Relaxed structures: MgIn3

The crystal structure of MgIn3 was changed from P4/mmm to Cmmm or I4/mmm. The composition was held, and the atoms and the lattice relaxed within each structure's symmetry.

MgIn3 (I4/mmm), relaxed in PBE:
{"group": "I4/mmm", "cell": {"a": 4.606, "c": 9.599}, "sites": [["In", "2b", 0, 0, 0.5], ["In", "4d", 0, 0.5, 0.25], ["Mg", "2a", 0, 0, 0]]}
